Relaxed structures: Mg4AlSb

In Mg4AlSb, one Mg atom in 16 (10-fold site) was replaced by Li, Ag or Pb. All runs used one cell of 24 atoms, in which the atoms and the lattice relaxed.

Li substituting for Mg (10-fold site) in Mg4AlSb (R-3m), 1 in 16, relaxed in PBEsol (VASP):
{"group": "R3m", "cell": {"a": 9.348, "c": 23.652}, "sites": [["Al", "3a", 0, 0, 0.9997], ["Al", "9b", 0.0008, 0.5004, 0.9999], ["Li", "3a", 0, 0, 0.3718], ["Mg", "3a", 0, 0, 0.1154], ["Mg", "3a", 0, 0, 0.6306], ["Mg", "3a", 0, 0, 0.8843], ["Mg", "9b", 0.0013, 0.5007, 0.3675], ["Mg", "9b", 0.0031, 0.5015, 0.1151], ["Mg", "9b", 0.1676, 0.3352, 0.2179], ["Mg", "9b", 0.1687, 0.3374, 0.9661], ["Sb", "3a", 0, 0, 0.499], ["Sb", "9b", 0.1668, 0.3335, 0.8333]]}

Ag substituting for Mg (10-fold site) in Mg4AlSb (R-3m), 1 in 16, relaxed in PBEsol (VASP):
{"group": "R3m", "cell": {"a": 9.294, "c": 23.827}, "sites": [["Ag", "3a", 0, 0, 0.6528], ["Al", "3a", 0, 0, 0.999], ["Al", "9b", 0.1697, 0.3395, 0.3323], ["Mg", "3a", 0, 0, 0.1153], ["Mg", "3a", 0, 0, 0.3676], ["Mg", "3a", 0, 0, 0.8834], ["Mg", "9b", 0.167, 0.3339, 0.7008], ["Mg", "9b", 0.1681, 0.3361, 0.9635], ["Mg", "9b", 0.1695, 0.339, 0.4476], ["Mg", "9b", 0.1782, 0.3563, 0.2186], ["Sb", "3a", 0, 0, 0.4916], ["Sb", "9b", 0.168, 0.336, 0.8339]]}

Pb substituting for Mg (10-fold site) in Mg4AlSb (R-3m), 1 in 16, relaxed in PBEsol (VASP):
{"group": "R3m", "cell": {"a": 9.402, "c": 23.824}, "sites": [["Al", "3a", 0, 0, 0.5006], ["Al", "9b", 0.1702, 0.3404, 0.8332], ["Mg", "3a", 0, 0, 0.1286], ["Mg", "3a", 0, 0, 0.3842], ["Mg", "3a", 0, 0, 0.6163], ["Mg", "9b", 0.0013, 0.5006, 0.3844], ["Mg", "9b", 0.0026, 0.5013, 0.6164], ["Mg", "9b", 0.0042, 0.5021, 0.1307], ["Mg", "9b", 0.167, 0.3339, 0.2021], ["Pb", "3a", 0, 0, 0.8651], ["Sb", "3a", 0, 0, 0.0034], ["Sb", "9b", 0.1668, 0.3335, 0.3338]]}
